SrInAlF6 (P312)

This crystal was built from CaInAlF6 (P312) by replacing Ca by Sr.

Method
The geometry is from r2SCAN (VASP, 520 eV cutoff) under symmetry constraints. Single-point runs followed with the hybrid HSE06 (VASP). Values from PBEsol (GPAW) follow a separate relaxation.

Computing times, on virtual CPUs of a shared Intel Xeon server
Method | k-points | One run
r2SCAN (VASP) | 5×5×5 | not given
PBEsol (GPAW) | 5×5×5 | 1.8 min on 2 CPUs
MS2 (VASP) | 5×5×5 | not given
rMS-RPBEl (VASP) | 5×5×5 | not given
DD-r2SCANH (VASP) | 3×3×3 | not given
HSE06 (VASP) | 3×3×3 | not given
HSE06+BSE (VASP) | 5×5×5 | not given
One run is the wall time to compute the 9-atom cell from scratch, at fixed geometry with those k-points, plus any analysis of its bands, orbitals and charges, which differs between methods. One run of DD-r2SCANH (VASP) leaves out the run for its permittivity. The time of a method with +BSE in its name includes its semilocal bands and screening, but not the run whose gap it borrows.

Properties
Property | r2SCAN | HSE06 | PBEsol
Band gap (eV) | 4.28 | 5.02 | 4.04
Formation energy (eV/atom) | −3.464 | n/a | −3.166
Volume per atom (Å³) | 17.53 | n/a | 17.53
Bulk modulus (GPa) | n/a | n/a | 32
Harmonic-mean electron mass (m_e) | 0.928 | n/a | 0.895
Harmonic-mean hole mass (m_e) | 1.90 | n/a | 1.71

In r2SCAN the gap is indirect; the valence edge is mainly In s and F p. rMS-RPBEl in the program VASP disagrees on the volume per atom, giving 19.63 Å³. The hybrid DD-r2SCANH in the program VASP disagrees on the band gap, giving 6.89 eV. Excitons were added by the Bethe-Salpeter equation (HSE06+BSE, in VASP), on PBEsol bands moved rigidly to the gap of HSE06. In tests, such excitons' binding energies lay up to 35% above those of published calculations. The ions are held still. In a polar crystal their screening weakens the real binding, at times severalfold if it is well under 1 eV. The equation's k-mesh and limited bands can put its refractive index 5% off, or 10% near the absorption edge. HSE06's gap is often 1 to 3 eV too narrow in a wide-gap crystal, and about 1 eV in a thin film, which puts the excitons too low by as much, and an index up to 15% too high. In HSE06+BSE, the lowest direct exciton's binding energy is 1.20 eV, the lowest bright exciton's energy is 3.96 eV and the mean refractive index at 589 nm is 1.75. The binding energy counts from the smallest direct gap, and that exciton is bright.

Stability
At 0 K, r2SCAN finds almost no stiffness against one strain.

Structure
The crystal is trigonal (P312). Its primitive cell in JSON:
{"lattice_angstrom": [[5.8484, 0.0, 0.0], [-2.9242, 5.0649, 0.0], [0.0, 0.0, 5.3247]], "species": ["F", "F", "F", "F", "F", "F", "Al", "Sr", "In"], "fractional": [[0.4067, 0.0802, 0.8062], [0.9198, 0.3265, 0.8062], [0.6735, 0.5933, 0.8062], [0.9198, 0.5933, 0.1938], [0.6735, 0.0802, 0.1938], [0.4067, 0.3265, 0.1938], [0.6667, 0.3333, 0.0], [0.0, 0.0, 0.0], [0.3333, 0.6667, 0.5]]}

Sr has 6 F at 2.41 Å; Al has 6 F at 1.82 Å; In has 6 F at 2.77 Å.